Computed properties of WTiMo2Te8 (Pm)

The starting structure is that of MoTe2 (P2_1/m), with 1/4 of the Mo replaced by Ti and 1/4 of the Mo replaced by W in one ordered arrangement.

Method
Structure relaxed by PBE+D3(BJ) in the program VASP.

Computing times, on virtual CPUs of a shared server
Method | k-points | One run
PBE+D3(BJ) (VASP) | 5×9×3 | 3.2 min on 6 CPUs
One run is the wall time to compute the 12-atom cell from scratch, at fixed geometry with those k-points, plus any analysis of its bands, orbitals and charges, which differs between methods.

The density of states is a broadened average over interpolated bands, and can be 20% or more from the value at the Fermi level itself.

Structure
The crystal is monoclinic (Pm). Its primitive cell in extended XYZ format, in Å:
12
Lattice="-0.4592 6.3967 0 0 0 3.4634 13.1101 -0.0058 0" pbc="T T T"
Ti 6.483 2.014 1.732
Mo 0.015 1.157 0
Mo 6.187 4.374 0
Te 11.508 2.634 1.732
Te 1.128 3.762 0
Te 10.605 5.77 0
Te 2.024 0.612 1.732
Te 8.418 2.847 0
Te 4.261 3.58 1.732
Te 7.545 6.039 1.732
Te 5.117 0.318 0
W 12.615 5.238 1.732

Properties
Method | Formation energy (eV/atom) | Volume per atom (Å³) | Density of states within 0.4 eV of E_F (states/eV per atom)
PBE+D3(BJ) | −0.285 | 24.20 | 0.43

It has no band gap in PBE+D3(BJ), and the states at the Fermi level are mainly Te p and Mo d.